Ti2PdZn (P4/mmm)

The starting structure is that of MnZn (Pm-3m), with half of the Zn replaced by Pd and Mn replaced by Ti in one ordered arrangement.

VASP relaxed the cell in PBEsol, with PBE PAW potentials (Ti_sv, Zn, Pd), a 450 eV cutoff, Gaussian smearing of 0.1 eV. A copy was also relaxed with the machine-learned potential MACE-MPA-0, rSCAN (GPAW) and PBE (GPAW).

Computing times, on virtual CPUs of a shared server
Method | k-points | One run
PBEsol (VASP) | 11×11×6 | not given
PBE (GPAW) | 11×11×6 | 2.9 min on 4 CPUs
rSCAN (GPAW) | 11×11×6 | 5 min on 8 CPUs
MACE-MPA-0 | n/a | under 1 s on 1 CPU
One run is the wall time to compute the 4-atom cell from scratch, at fixed geometry with those k-points, plus any analysis of its bands, orbitals and charges, which differs between methods.

The density of states is a broadened average over interpolated bands, and can be 20% or more from the value at the Fermi level itself. PBEsol: This metal's shear constants change too much with the k-mesh or smearing to give. The Fermi velocity is from interpolated bands, which at times puts it 10 to 20% too low.

The crystal is tetragonal (P4/mmm). Its primitive cell in fractional coordinates:
a, b, c = 3.199, 3.199, 5.908 Å; α, β, γ = 90°, 90°, 90°
Ti 0 0 0.7522
Ti 0 0 0.2478
Zn 0.5 0.5 0
Pd 0.5 0.5 0.5

Formation energy (eV/atom): PBEsol gives −0.350, MACE-MPA-0 gives −0.340, PBE gives −0.331
Volume per atom (Å³): PBEsol gives 15.11, MACE-MPA-0 gives 15.75, rSCAN gives 15.42, PBE gives 15.75
Bulk modulus (GPa): PBEsol gives 147
Density of states at E_F (states/eV per atom): PBEsol gives 1.05, rSCAN gives 1.00, PBE gives 1.11
Highest phonon at Γ (cm⁻¹): PBEsol gives 255, MACE-MPA-0 gives 211
Mean Fermi velocity (10⁵ m/s): PBEsol gives 2.7, rSCAN gives 2.8, PBE gives 2.5

It has no band gap in PBEsol, and the states at the Fermi level are mainly Ti d.

At 0 K, MACE-MPA-0 finds almost no stiffness against one strain.